Relaxed structures: KAgC2N2

A uniaxial stress strained KAgC2N2 along [1-100]. Positive strain is tensile. The atoms and the rest of the lattice relaxed, so that the only stress is the imposed one.

KAgC2N2 (R-3m), relaxed in PBEsol (Quantum ESPRESSO):
{"group": "R-3m", "cell": {"a": 4.181, "c": 27.878}, "sites": [["Ag", "3b", 0, 0, 0.5], ["C", "6c", 0, 0, 0.428], ["K", "3a", 0, 0, 0], ["N", "6c", 0, 0, 0.3859]]}

KAgC2N2 (R-3m), -1% uniaxial strain along [1-100], relaxed in PBEsol (Quantum ESPRESSO):
{"group": "C2/m", "cell": {"a": 7.169, "b": 4.193, "c": 9.602, "beta": 104.21}, "sites": [["Ag", "2b", 0, 0.5, 0], ["C", "4i", 0.0712, 0.5, 0.2157], ["K", "2c", 0, 0, 0.5], ["N", "4i", 0.1131, 0.5, 0.3418]]}

KAgC2N2 (R-3m), -1% uniaxial strain along [1-100], relaxed in r2SCAN (VASP):
{"group": "C2/m", "cell": {"a": 7.069, "b": 4.143, "c": 9.709, "beta": 103.56}, "sites": [["Ag", "2b", 0, 0.5, 0], ["C", "4i", 0.0714, 0.5, 0.2148], ["K", "2c", 0, 0, 0.5], ["N", "4i", 0.1126, 0.5, 0.3385]]}

KAgC2N2 (R-3m), -2% uniaxial strain along [1-100], relaxed in PBEsol (Quantum ESPRESSO):
{"group": "C2/m", "cell": {"a": 7.096, "b": 4.209, "c": 9.595, "beta": 103.69}, "sites": [["Ag", "2b", 0, 0.5, 0], ["C", "4i", 0.0707, 0.5, 0.2153], ["K", "2c", 0, 0, 0.5], ["N", "4i", 0.1124, 0.5, 0.3412]]}

KAgC2N2 (R-3m), -3% uniaxial strain along [1-100], relaxed in PBEsol (Quantum ESPRESSO):
{"group": "C2/m", "cell": {"a": 7.024, "b": 4.227, "c": 9.578, "beta": 102.94}, "sites": [["Ag", "2b", 0, 0.5, 0], ["C", "4i", 0.0708, 0.5, 0.215], ["K", "2c", 0, 0, 0.5], ["N", "4i", 0.1125, 0.5, 0.3408]]}

KAgC2N2 (R-3m), -3% uniaxial strain along [1-100], other dimensions held, relaxed in PBEsol (Quantum ESPRESSO):
{"group": "C2/m", "cell": {"a": 7.024, "b": 4.181, "c": 9.584, "beta": 104.14}, "sites": [["Ag", "2b", 0, 0.5, 0], ["C", "4i", 0.069, 0.5, 0.2157], ["K", "2c", 0, 0, 0.5], ["N", "4i", 0.11, 0.5, 0.3419]]}

KAgC2N2 (R-3m), -3% uniaxial strain along [1-100], other dimensions held, relaxed in r2SCAN (VASP):
{"group": "C2/m", "cell": {"a": 6.926, "b": 4.122, "c": 9.707, "beta": 103.76}, "sites": [["Ag", "2b", 0, 0.5, 0], ["C", "4i", 0.0678, 0.5, 0.2146], ["K", "2c", 0, 0, 0.5], ["N", "4i", 0.1078, 0.5, 0.3383]]}
